Orthorhombic MnCoSi from first principles

The starting structure is Materials Project mp-19809.

VASP relaxed the atoms and the lattice in PBE, with PBE PAW potentials (Si, Mn_pv, Co), a 520 eV cutoff, Gaussian smearing of 0.1 eV and 5×7×4 k-points along the computed cell's own vectors. The spins are collinear and spin–orbit coupling is left out, so no moment has an orbital part. An atom's moment is the part within a sphere round it, so the atoms' moments needn't add up to the cell's. In a test, such moments on V to Ni lay typically 0.2 to 0.4 μB from measured ordered moments. In a test, a search of spin orders like the one below ended with antiparallel spins for three in four known antiferromagnets, and with parallel ones for seven in eight ferromagnets.

Computing times, on virtual CPUs of a shared Intel Xeon server
Method | k-points | Work | Runs | Total CPU time
PBE (VASP) | 5×7×4 | 1 cell of 12 atoms, relaxed | 6 | 2.8 h
A total includes any relaxation, mostly from another method's geometry, and further runs for band edges, spin states, other properties or references, whose cells and meshes can differ.

The PBE formation energy is against the pure elements, each relaxed by the same method, and has no fitted corrections. In a test on known compounds, such values lay typically 0.05 eV per atom from measured enthalpies, and over 0.18 in one case of ten. It doesn't show whether the crystal is stable against other compounds.

Net spin moment of the 12-atom cell: PBE gives 13.78 μB
Formation energy: PBE gives −0.443 eV/atom
Volume: PBE gives 11.92 Å³ per atom

In PBE the state given has parallel spins, and no gap or one of under 0.1 eV. Its spins started with sizes of 4 μB on Mn and 2.5 μB on Co. The crystal was first relaxed from a start with parallel spins, and two other patterns of signs were then tried at that geometry. The first state is the one given. The nearest other had antiparallel spins that cancel, and lay 51 meV per atom of Co or Mn above it. An order that wasn't tried may lie lower. The relaxation kept the symmetry of the atoms and their starting spins. Any distortions of under 0.02 Å were then averaged out.

The crystal is orthorhombic (Pnma). Its 12-atom cell in fractional coordinates:
a, b, c = 5.72, 3.649, 6.853 Å; α, β, γ = 90°, 90°, 90°
Si 0.7663 0.25 0.6245
Si 0.2337 0.75 0.3755
Si 0.2663 0.25 0.8755
Si 0.7337 0.75 0.1245
Mn 0.472 0.75 0.683
Mn 0.528 0.25 0.317
Mn 0.972 0.75 0.817
Mn 0.028 0.25 0.183
Co 0.1573 0.25 0.5589
Co 0.8427 0.75 0.4411
Co 0.6573 0.25 0.9411
Co 0.3427 0.75 0.0589

Spin moments in μB, in the same order of atoms:
PBE: −0.09 −0.09 −0.09 −0.09 2.92 2.92 2.92 2.92 0.64 0.64 0.64 0.64

The measured lattice constant b is 3.6881 Å (Niziol et al., 1978; the middle of 3 reports), while PBE gives 3.649 Å. The measured lattice constant a is 5.8631 Å at 295 K (Chen et al., 2015; the middle of 3 reports), while PBE gives 5.720 Å. The measured lattice constant c is 6.8556 Å (Niziol et al., 1978; the middle of 3 reports), while PBE gives 6.853 Å. The measured ordered moment of Mn is 2.2 μB (quoted by Barcza et al., 2010; one of 2 reports; it includes the orbital moment). The measured ordered moment of Co is 0.4 μB at 4 K (quoted by Zhang et al., 2023; it includes the orbital moment).